TaNb (Pm-3m)

This crystal was built from Ta (Im-3m) by making a 1 + 1 superlattice of Ta and Nb (111) planes.

Method
GPAW relaxed the cell in PBEsol, with GPAW's PBE PAW data sets, plane waves to 450 eV, Gaussian smearing of 0.1 eV. A copy was also relaxed with the machine-learned potential SevenNet-l3i5.

Computing times, on virtual CPUs of a shared server
Method | k-points | One run
PBEsol (GPAW) | 11×11×11 | 34 s on 1 CPU
SevenNet-l3i5 | n/a | under 1 s on 1 CPU
One run is the wall time to compute the 2-atom cell from scratch, at fixed geometry with those k-points, plus any analysis of its bands, orbitals and charges, which differs between methods.

The density of states is a broadened average over interpolated bands, and can be 20% or more from the value at the Fermi level itself. The Fermi velocity is from interpolated bands, which at times puts it 10 to 20% too low.

Structure
data_TaNb
_symmetry_space_group_name_H-M 'Pm-3m'
_symmetry_Int_Tables_number 221
_cell_length_a 3.276
_cell_length_b 3.276
_cell_length_c 3.276
_cell_angle_alpha 90
_cell_angle_beta 90
_cell_angle_gamma 90
loop_
_atom_site_label
_atom_site_fract_x
_atom_site_fract_y
_atom_site_fract_z
Nb1 0 0 0
Ta1 0.5 0.5 0.5

Properties
Property | PBEsol | SevenNet-l3i5
Formation energy (eV/atom) | −0.001 | −0.010
Volume per atom (Å³) | 17.59 | 18.32
Bulk modulus (GPa) | 195 | 185
Density of states at E_F (states/eV per atom) | 1.45 | n/a
Shear modulus (GPa) | 53 | 10
Debye temperature from elasticity (K) | 262 | 118
Highest phonon at Γ (cm⁻¹) | 196 | 166
Mean Fermi velocity (10⁵ m/s) | 5.4 | n/a

It has no band gap in PBEsol, and the states at the Fermi level are mainly Nb d and Ta d.

Experiment
The measured Debye temperature is 239 K from the heat capacity (Bijoy et al., 2026; one of 2 reports; on samples of about this composition whose sites are disordered), while PBEsol gives 262 K. The Debye temperature follows from the speeds of sound in a polycrystal at 0 K. In tests on known crystals, the value measured from the low-temperature heat capacity was mostly within 10% of DFT's, but in a few cases 40% lower.

Stability
At 0 K, PBEsol finds no imaginary vibration at the zone centre.